Relaxed structures: MgCO3

Biaxial strain was applied to MgCO3 in the (11-20) plane. Positive strain is tensile. The atoms and the rest of the lattice relaxed, so that the only stress is the imposed one.

MgCO3 (R-3c), -1.5% biaxial strain in the (11-20) plane, relaxed in PBE (VASP):
{"group": "C2/c", "cell": {"a": 7.993, "b": 4.722, "c": 5.65, "beta": 118.13}, "sites": [["C", "4e", 0, 0.2498, 0.75], ["Mg", "4d", 0.25, 0.25, 0.5], ["O", "4e", 0, 0.4757, 0.25], ["O", "8f", 0.1399, 0.1115, 0.7497]]}

MgCO3 (R-3c), +1.5% biaxial strain in the (11-20) plane, relaxed in PBE (VASP):
{"group": "C2/c", "cell": {"a": 8.237, "b": 4.65, "c": 5.822, "beta": 118.13}, "sites": [["C", "4e", 0, 0.25, 0.75], ["Mg", "4d", 0.25, 0.25, 0.5], ["O", "4e", 0, 0.4707, 0.25], ["O", "8f", 0.1372, 0.1113, 0.7508]]}

MgCO3 (R-3c), +3% biaxial strain in the (11-20) plane, relaxed in PBE (VASP):
{"group": "C2/c", "cell": {"a": 8.358, "b": 4.616, "c": 5.908, "beta": 118.13}, "sites": [["C", "4e", 0, 0.2498, 0.75], ["Mg", "4d", 0.25, 0.25, 0.5], ["O", "4e", 0, 0.4688, 0.25], ["O", "8f", 0.1361, 0.1109, 0.752]]}

MgCO3 (R-3c), +3% biaxial strain in the (11-20) plane, other dimensions held, relaxed in PBE (VASP):
{"group": "C2/c", "cell": {"a": 8.358, "b": 4.685, "c": 5.908, "beta": 118.13}, "sites": [["C", "4e", 0, 0.2495, 0.75], ["Mg", "4d", 0.25, 0.25, 0.5], ["O", "4e", 0, 0.4728, 0.25], ["O", "8f", 0.1359, 0.1117, 0.7516]]}
